Orthorhombic Cd5SSe3Te from first principles

This crystal was derived from Zn5SSe3Te (Imm2; itself made from Zn5Se4Te by substitution) by replacing Zn by Cd.

Method
Quantum ESPRESSO relaxed the cell in PBEsol, with GBRV 1.5 ultrasoft PBEsol pseudopotentials, cutoffs of 45 Ry for the orbitals and 360 Ry for the density, and Gaussian smearing of 0.02 eV. A copy was also relaxed with the machine-learned potential MACE-MPA-0 and AM05 (VASP).

Computing times, on virtual CPUs of a shared server
Method | k-points | One run
PBEsol (Quantum ESPRESSO) | 5×5×5 | 2.4 min on 6 CPUs
AM05 (VASP) | 5×5×5 | not given
MACE-MPA-0 | n/a | under 1 s on 1 CPU
One run is the wall time to compute the 10-atom cell from scratch, at fixed geometry with those k-points, plus any analysis of its bands, orbitals and charges, which differs between methods.

Spin-orbit coupling is left out of the properties listed below, though the crystal holds Te. The formation energy's elemental references include the S8 molecule.

Structure
The crystal is orthorhombic (Imm2). Its primitive cell in extended XYZ format, in Å:
10
Lattice="0 4.3448 0 4.3441 0 0 -2.172 2.1724 -15.1965" pbc="T T T"
S 2.172 4.345 -10.785
Cd 0 4.345 -5.956
Cd 2.172 2.172 -9.427
Cd 0 4.345 -12.135
Cd 2.172 2.172 -15.131
Cd 2.172 2.172 -2.94
Se 0 2.172 -13.632
Se 0 2.172 -1.438
Se 2.172 4.345 -4.446
Te 0 2.172 -7.69

Properties
Band gap (eV): PBEsol gives 0.36, AM05 gives 0.48
Formation energy (eV/atom): PBEsol gives −0.517, MACE-MPA-0 gives −0.597, AM05 gives −0.533
Volume per atom (Å³): PBEsol gives 28.68, MACE-MPA-0 gives 30.61, AM05 gives 28.96
Bulk modulus (GPa): MACE-MPA-0 gives 40
Harmonic-mean electron mass (m_e): PBEsol gives 0.048
Harmonic-mean hole mass (m_e): PBEsol gives 0.13

In PBEsol the gap is direct; the valence edge is mainly Te p and Se p.

Stability
At 0 K, MACE-MPA-0 finds no imaginary vibration in a supercell of 40 atoms.